Ca2Zn2SiGa (P-6m2)

This crystal was derived from Ca2Zn2SiGe (P-6m2) by replacing Ge by Ga.

How was it computed?
We optimised the atoms and lattice with plane-wave PBEsol, keeping the symmetry. For comparison we relaxed it with the hybrid HSE06.

Computing times, on virtual CPUs of a shared AMD EPYC server
Method | k-points | One run
PBEsol | 11×11×5 | 36 s on 1 CPU
HSE06 | 9×9×4 | 65 s on 4 CPUs
One run is the wall time to compute the 6-atom cell from scratch, at fixed geometry with those k-points, plus any analysis of its bands, orbitals and charges, which differs between methods.

PBEsol: This metal's phonons change too much with the k-mesh or smearing to give. The plasma energy is the unscreened one, from the bands' slopes on the Fermi surface, which was sampled on a fine grid of its own, and not on the k-mesh. It is not the plasmon's energy, which is shifted by transitions between bands. Among metals that have been measured, Drude fits to optical data mostly come within 10% of such values for simple and noble metals. They are up to about 40% lower for transition metals and their compounds, and lower still for strongly correlated ones. The mean over directions is a root mean square. The product ρλ of resistivity and mean free path follows from the Fermi surface alone, which was sampled on a fine grid of its own, and not on the k-mesh. It assumes one mean free path λ for all electrons, and gives neither ρ nor λ by itself. The smaller it is, the less resistivity a thin film's or wire's surfaces add. As a guide to real films it is rough: among metals that have been measured, fits to resistivity against thickness match it for some, and are larger for most, at times tenfold. The mean over directions is a harmonic one. HSE06 tends to make a metal's bands too wide and its moments too large, so a GGA is often nearer to measurement.

What does the calculation predict?
Property | Method and value
Formation energy (eV/atom) | PBEsol gives −0.421, HSE06 gives −0.394
Volume per atom (Å³) | PBEsol gives 20.36, HSE06 gives 21.98
Drude plasma energy (mean over directions), in eV | PBEsol gives 4.14
Resistivity times mean free path, ρλ (mean over directions), in 10⁻¹⁶ Ω m² | PBEsol gives 16.2

It has no band gap in PBEsol. It has none in HSE06 either.

What is known of its stability?
At 0 K, PBEsol finds an imaginary vibration in a supercell of 192 atoms, which may only come from too few k-points.

Where are the atoms?
The crystal is hexagonal, P-6m2 (No. 187), with a = 4.298 Å, c = 7.634 Å. Its sites are Si 1e (2/3, 1/3, 0); Ca 2g (0, 0, 0.251); Zn 1c (1/3, 2/3, 0), 1f (2/3, 1/3, 1/2); Ga 1d (1/3, 2/3, 1/2).